Orthorhombic GaB3N3P from first principles

GaB3N3P was derived from AlB3N3P (Pmm2; itself made from BN by substitution) by replacing Al by Ga.

How was it computed?
The geometry is from PBE+D3(BJ) (VASP, 520 eV cutoff) under symmetry constraints. Single-point runs followed with the hybrid HSE06@PBE (GPAW).

Computing times, on virtual CPUs of a shared server
Method | k-points | One run
PBE+D3(BJ) (VASP) | 8×4×5 | not given
r2SCAN+D3(BJ) (VASP) | 8×4×5 | not given
HSE06@PBE (GPAW) | 5×2×3 | 57 s on 2 CPUs
One run is the wall time to compute the 8-atom cell from scratch, at fixed geometry with those k-points, plus any analysis of its bands, orbitals and charges, which differs between methods.

A machine-learned potential finds that this structure, once disturbed, distorts and gains at least 124 meV per atom. The HSE06@PBE k-mesh misses a band edge, which was reached by a step of 0.28 eV along the PBE+D3(BJ) bands. The formation energy's elemental references include orthorhombic P. In PBE+D3(BJ), the conduction edge lies off the points of symmetry and was only roughly located, which at times puts the electron mass 10% or more off.

Where are the atoms?
data_GaB3N3P
_symmetry_space_group_name_H-M 'Pmm2'
_symmetry_Int_Tables_number 25
_cell_length_a 2.808
_cell_length_b 6.673
_cell_length_c 5.043
_cell_angle_alpha 90
_cell_angle_beta 90
_cell_angle_gamma 90
loop_
_atom_site_label
_atom_site_fract_x
_atom_site_fract_y
_atom_site_fract_z
B1 0.5 0 0.97
B2 0 0.5 0.1488
B3 0 0 0.5525
N1 0.5 0.5 0.2826
N2 0.5 0 0.6809
N3 0 0.5 0.8673
Ga1 0.5 0.5 0.6469
P1 0 0 0.1843

What does the calculation predict?
Band gap (eV): PBE+D3(BJ) gives 1.38, HSE06@PBE gives 2.37
Formation energy (eV/atom): PBE+D3(BJ) gives −0.347
Volume per atom (Å³): PBE+D3(BJ) gives 11.81
Harmonic-mean electron mass (m_e): PBE+D3(BJ) gives 0.553

In PBE+D3(BJ) the gap is indirect; the valence edge is mainly B p and P p; the conduction edge is mainly B p. The tight-binding model GFN1-xTB has no result, as it relaxes the crystal to another structure.

What is known of its stability?
At 0 K, the machine-learned potential PET-OMat-S+D3(BJ) finds it unstable, with imaginary vibration at the zone centre (down to 42i cm⁻¹).